Sc4BSb2 (I4/mmm)

The starting structure is a calculated one from the Alexandria database (agm001085394).

Method
Structure relaxed by r2SCAN in the program VASP. Also run on that structure: the hybrid HSE06 (VASP). Relaxed separately: PBEsol (VASP) and the machine-learned potential SevenNet-0.

Computing times, on virtual CPUs of a shared Intel Xeon server
Method | k-points | One run
r2SCAN (VASP) | 8×8×8 | not given
r2SCAN (GPAW) | 8×8×8 | 21 min on 6 CPUs
PBEsol (VASP) | 8×8×8 | not given
rSCAN (GPAW) | 8×8×8 | 23 min on 6 CPUs
HSE06 (VASP) | 8×8×8 | not given
SevenNet-0 | n/a | under 1 s on 1 CPU
One run is the wall time to compute the 7-atom cell from scratch, at fixed geometry with those k-points, plus any analysis of its bands, orbitals and charges, which differs between methods. HSE06 (VASP) takes its exact exchange from every second k-point along each axis.

HSE06 tends to make a metal's bands too wide and its moments too large, so a GGA is often nearer to measurement. The density of states is a broadened average over interpolated bands, and can be 20% or more from the value at the Fermi level itself.

Structure
data_Sc4BSb2
_symmetry_space_group_name_H-M 'I4/mmm'
_symmetry_Int_Tables_number 139
_cell_length_a 4.558
_cell_length_b 4.558
_cell_length_c 14.838
_cell_angle_alpha 90
_cell_angle_beta 90
_cell_angle_gamma 90
loop_
_atom_site_label
_atom_site_fract_x
_atom_site_fract_y
_atom_site_fract_z
B1 0 0 0
Sc1 0 0.5 0
Sc2 0 0 0.1578
Sb1 0 0 0.3573

Properties
Property | Method and value
Formation energy (eV/atom) | r2SCAN gives −0.888, PBEsol gives −0.791, SevenNet-0 gives −0.829
Volume per atom (Å³) | r2SCAN gives 22.02, PBEsol gives 21.26, SevenNet-0 gives 21.81
Bulk modulus (GPa) | SevenNet-0 gives 74
Density of states at E_F (states/eV per atom) | r2SCAN gives 0.66, HSE06 gives 0.53, PBEsol gives 0.69
Shear modulus (GPa) | SevenNet-0 gives 29
Highest phonon at Γ (cm⁻¹) | PBEsol gives 601, SevenNet-0 gives 648

It has no band gap in r2SCAN, and the states at the Fermi level are mainly Sc d. It has none in HSE06 either.

Stability
At 0 K, PBEsol finds no imaginary vibration at the zone centre.